Relaxed structures: Mg3CdO4

Biaxial strain was applied to Mg3CdO4 in the (110) plane. Positive strain is tensile. The atoms and the rest of the lattice relaxed, so that the only stress is the imposed one.

Mg3CdO4 (Pm-3m), relaxed in rev-vdW-DF2 (Quantum ESPRESSO):
{"group": "Pm-3m", "cell": {"a": 4.407}, "sites": [["Cd", "1a", 0, 0, 0], ["Mg", "3c", 0, 0.5, 0.5], ["O", "1b", 0.5, 0.5, 0.5], ["O", "3d", 0, 0, 0.5]]}

Mg3CdO4 (Pm-3m), relaxed in WC (SIESTA):
{"group": "Pm-3m", "cell": {"a": 4.419}, "sites": [["Cd", "1a", 0, 0, 0], ["Mg", "3c", 0, 0.5, 0.5], ["O", "1b", 0.5, 0.5, 0.5], ["O", "3d", 0, 0, 0.5]]}

Mg3CdO4 (Pm-3m), -1% biaxial strain in the (110) plane, relaxed in PBEsol (VASP):
{"group": "Cmmm", "cell": {"a": 6.154, "b": 6.259, "c": 4.352}, "sites": [["Cd", "2a", 0, 0, 0], ["Mg", "2b", 0, 0.5, 0], ["Mg", "4f", 0.25, 0.25, 0.5], ["O", "2c", 0, 0.5, 0.5], ["O", "2d", 0, 0, 0.5], ["O", "4e", 0.25, 0.25, 0]]}

Mg3CdO4 (Pm-3m), -1% biaxial strain in the (110) plane, relaxed in rev-vdW-DF2 (Quantum ESPRESSO):
{"group": "Cmmm", "cell": {"a": 6.171, "b": 6.274, "c": 4.363}, "sites": [["Cd", "2a", 0, 0, 0], ["Mg", "2b", 0, 0.5, 0], ["Mg", "4f", 0.25, 0.25, 0.5], ["O", "2c", 0, 0.5, 0.5], ["O", "2d", 0, 0, 0.5], ["O", "4e", 0.25, 0.25, 0]]}

Mg3CdO4 (Pm-3m), -1% biaxial strain in the (110) plane, relaxed in WC (SIESTA):
{"group": "Cmmm", "cell": {"a": 6.186, "b": 6.287, "c": 4.374}, "sites": [["Cd", "2a", 0, 0, 0], ["Mg", "2b", 0, 0.5, 0], ["Mg", "4f", 0.25, 0.25, 0.5], ["O", "2c", 0, 0.5, 0.5], ["O", "2d", 0, 0, 0.5], ["O", "4e", 0.25, 0.25, 0]]}

Mg3CdO4 (Pm-3m), +1% biaxial strain in the (110) plane, relaxed in PBEsol (VASP):
{"group": "Cmmm", "cell": {"a": 6.177, "b": 6.278, "c": 4.439}, "sites": [["Cd", "2a", 0, 0, 0], ["Mg", "2b", 0, 0.5, 0], ["Mg", "4f", 0.25, 0.25, 0.5], ["O", "2c", 0, 0.5, 0.5], ["O", "2d", 0, 0, 0.5], ["O", "4e", 0.25, 0.25, 0]]}

Mg3CdO4 (Pm-3m), +1% biaxial strain in the (110) plane, relaxed in rev-vdW-DF2 (Quantum ESPRESSO):
{"group": "Cmmm", "cell": {"a": 6.195, "b": 6.295, "c": 4.452}, "sites": [["Cd", "2a", 0, 0, 0], ["Mg", "2b", 0, 0.5, 0], ["Mg", "4f", 0.25, 0.25, 0.5], ["O", "2c", 0, 0.5, 0.5], ["O", "2d", 0, 0, 0.5], ["O", "4e", 0.25, 0.25, 0]]}

Mg3CdO4 (Pm-3m), +1% biaxial strain in the (110) plane, relaxed in WC (SIESTA):
{"group": "Cmmm", "cell": {"a": 6.211, "b": 6.311, "c": 4.463}, "sites": [["Cd", "2a", 0, 0, 0], ["Mg", "2b", 0, 0.5, 0], ["Mg", "4f", 0.25, 0.25, 0.5], ["O", "2c", 0, 0.5, 0.5], ["O", "2d", 0, 0, 0.5], ["O", "4e", 0.25, 0.25, 0]]}

Mg3CdO4 (Pm-3m), +2% biaxial strain in the (110) plane, relaxed in PBEsol (VASP):
{"group": "Cmmm", "cell": {"a": 6.14, "b": 6.34, "c": 4.483}, "sites": [["Cd", "2a", 0, 0, 0], ["Mg", "2b", 0, 0.5, 0], ["Mg", "4f", 0.25, 0.25, 0.5], ["O", "2c", 0, 0.5, 0.5], ["O", "2d", 0, 0, 0.5], ["O", "4e", 0.25, 0.25, 0]]}

Mg3CdO4 (Pm-3m), +2% biaxial strain in the (110) plane, relaxed in rev-vdW-DF2 (Quantum ESPRESSO):
{"group": "Cmmm", "cell": {"a": 6.161, "b": 6.358, "c": 4.496}, "sites": [["Cd", "2a", 0, 0, 0], ["Mg", "2b", 0, 0.5, 0], ["Mg", "4f", 0.25, 0.25, 0.5], ["O", "2c", 0, 0.5, 0.5], ["O", "2d", 0, 0, 0.5], ["O", "4e", 0.25, 0.25, 0]]}

Mg3CdO4 (Pm-3m), +2% biaxial strain in the (110) plane, relaxed in WC (SIESTA):
{"group": "Cmmm", "cell": {"a": 6.179, "b": 6.374, "c": 4.507}, "sites": [["Cd", "2a", 0, 0, 0], ["Mg", "2b", 0, 0.5, 0], ["Mg", "4f", 0.25, 0.25, 0.5], ["O", "2c", 0, 0.5, 0.5], ["O", "2d", 0, 0, 0.5], ["O", "4e", 0.25, 0.25, 0]]}

Mg3CdO4 (Pm-3m), +2% biaxial strain in the (110) plane, other dimensions held, relaxed in PBEsol (VASP):
{"group": "Cmmm", "cell": {"a": 6.216, "b": 6.34, "c": 4.483}, "sites": [["Cd", "2a", 0, 0, 0], ["Mg", "2b", 0, 0.5, 0], ["Mg", "4f", 0.25, 0.25, 0.5], ["O", "2c", 0, 0.5, 0.5], ["O", "2d", 0, 0, 0.5], ["O", "4e", 0.25, 0.25, 0]]}

Mg3CdO4 (Pm-3m), +2% biaxial strain in the (110) plane, other dimensions held, relaxed in rev-vdW-DF2 (Quantum ESPRESSO):
{"group": "Cmmm", "cell": {"a": 6.233, "b": 6.358, "c": 4.496}, "sites": [["Cd", "2a", 0, 0, 0], ["Mg", "2b", 0, 0.5, 0], ["Mg", "4f", 0.25, 0.25, 0.5], ["O", "2c", 0, 0.5, 0.5], ["O", "2d", 0, 0, 0.5], ["O", "4e", 0.25, 0.25, 0]]}

Mg3CdO4 (Pm-3m), +2% biaxial strain in the (110) plane, other dimensions held, relaxed in WC (SIESTA):
{"group": "Cmmm", "cell": {"a": 6.249, "b": 6.374, "c": 4.507}, "sites": [["Cd", "2a", 0, 0, 0], ["Mg", "2b", 0, 0.5, 0], ["Mg", "4f", 0.25, 0.25, 0.5], ["O", "2c", 0, 0.5, 0.5], ["O", "2d", 0, 0, 0.5], ["O", "4e", 0.25, 0.25, 0]]}
